Relaxed structures: HfPtS4

One point defect at a time was put into HfPtS4: S vacancy (next to 3 Hf); Pt vacancy; S-on-Pt antisite. The perfect cell has 24 atoms. Its lattice was held, and the atoms relaxed.

HfPtS4 (P-3m1), relaxed in rev-vdW-DF2 (VASP):
{"group": "P-3m1", "cell": {"a": 3.586, "c": 10.977}, "sites": [["Hf", "1a", 0, 0, 0], ["Pt", "1b", 0, 0, 0.5], ["S", "2d", "1/3", "2/3", 0.1337], ["S", "2d", "1/3", "2/3", 0.6112]]}

A neutral S vacancy (next to 3 Hf) in HfPtS4 (P-3m1), 24-atom cell, spin-polarized, relaxed in r2SCAN+D3(BJ) (VASP):
{"group": "P3m1", "cell": {"a": 7.151, "c": 11.099}, "sites": [["Hf", "1b", "1/3", "2/3", 0.0026], ["Hf", "3d", 0.3408, 0.1704, 0.9973], ["Pt", "1b", "1/3", "2/3", 0.498], ["Pt", "3d", 0.3331, 0.1666, 0.5003], ["S", "1a", 0, 0, 0.6097], ["S", "1c", "2/3", "1/3", 0.3913], ["S", "1c", "2/3", "1/3", 0.8651], ["S", "3d", 0.0017, 0.5009, 0.6086], ["S", "3d", 0.1653, 0.3305, 0.3902], ["S", "3d", 0.1658, 0.3315, 0.8713], ["S", "3d", 0.5017, 0.0034, 0.1323]]}

A neutral S vacancy (next to 3 Hf) in HfPtS4 (P-3m1), 24-atom cell, spin-polarized, relaxed in rev-vdW-DF2 (VASP):
{"group": "P3m1", "cell": {"a": 7.172, "c": 10.977}, "sites": [["Hf", "1b", "1/3", "2/3", 0.0016], ["Hf", "3d", 0.3413, 0.1707, 0.9972], ["Pt", "1b", "1/3", "2/3", 0.4983], ["Pt", "3d", 0.3331, 0.1666, 0.501], ["S", "1a", 0, 0, 0.6125], ["S", "1c", "2/3", "1/3", 0.3898], ["S", "1c", "2/3", "1/3", 0.8619], ["S", "3d", 0.0019, 0.501, 0.6113], ["S", "3d", 0.1651, 0.3301, 0.3885], ["S", "3d", 0.1655, 0.331, 0.8682], ["S", "3d", 0.5016, 0.0032, 0.1345]]}

A neutral Pt vacancy in HfPtS4 (P-3m1), 24-atom cell, relaxed in r2SCAN+D3(BJ) (VASP):
23
Lattice="7.1513 0 0 -3.5756 6.1932 0 0 0 11.0994" pbc="T T T"
Hf 0.139 0.002 0.016
Hf 3.716 0.002 0.016
Hf -1.641 3.098 0.004
Hf 1.934 3.1 0.028
S 0.139 2.065 1.47
S 3.73 2.068 1.467
S -1.653 5.161 1.453
S 1.925 5.169 1.486
S 1.914 0.976 4.195
S -0.288 4.168 4.351
S 5.425 1.27 4.508
S 3.048 4.484 4.926
Pt 1.406 2.872 5.483
Pt 3.55 0.002 5.565
Pt 4.982 3.326 5.648
S -0.528 1.714 6.205
S 1.849 4.928 6.623
S 3.288 2.03 6.78
S -1.661 5.222 6.936
S 5.5 1.029 9.645
S 1.923 1.037 9.678
S 0.154 4.13 9.664
S 3.714 4.133 9.661

A neutral Pt vacancy in HfPtS4 (P-3m1), 24-atom cell, relaxed in rev-vdW-DF2 (VASP):
23
Lattice="7.1719 0 0 -3.586 6.2111 0 0 0 10.9773" pbc="T T T"
Hf 0.133 0.002 0.016
Hf 3.724 0.002 0.016
Hf -1.648 3.106 0.011
Hf 1.938 3.11 0.02
S 0.137 2.071 1.483
S 3.73 2.073 1.482
S -1.662 5.178 1.467
S 1.926 5.182 1.498
S 1.91 0.972 4.132
S -0.277 4.175 4.279
S 5.436 1.263 4.433
S 3.073 4.504 4.843
Pt 1.417 2.883 5.429
Pt 3.572 0.002 5.504
Pt 5.003 3.333 5.58
S -0.513 1.712 6.165
S 1.85 4.953 6.575
S 3.309 2.041 6.729
S -1.676 5.244 6.876
S 1.924 1.038 9.541
S 5.512 1.034 9.51
S 0.145 4.143 9.527
S 3.723 4.145 9.526

A neutral S-on-Pt antisite in HfPtS4 (P-3m1), 24-atom cell, relaxed in r2SCAN+D3(BJ) (VASP):
{"group": "P-3m1", "cell": {"a": 7.151, "c": 11.099}, "sites": [["Hf", "1a", 0, 0, 0], ["Hf", "3e", 0, 0.5, 0], ["Pt", "3f", 0, 0.5, 0.5], ["S", "1b", 0, 0, 0.5], ["S", "2d", "1/3", "2/3", 0.391], ["S", "2d", "1/3", "2/3", 0.8694], ["S", "6i", 0.1666, 0.3331, 0.1309], ["S", "6i", 0.1707, 0.3414, 0.6136]]}

A neutral S-on-Pt antisite in HfPtS4 (P-3m1), 24-atom cell, relaxed in rev-vdW-DF2 (VASP):
{"group": "P-3m1", "cell": {"a": 7.172, "c": 10.977}, "sites": [["Hf", "1a", 0, 0, 0], ["Hf", "3e", 0, 0.5, 0], ["Pt", "3f", 0, 0.5, 0.5], ["S", "1b", 0, 0, 0.5], ["S", "2d", "1/3", "2/3", 0.3885], ["S", "2d", "1/3", "2/3", 0.8658], ["S", "6i", 0.1665, 0.3331, 0.1337], ["S", "6i", 0.171, 0.3419, 0.6159]]}
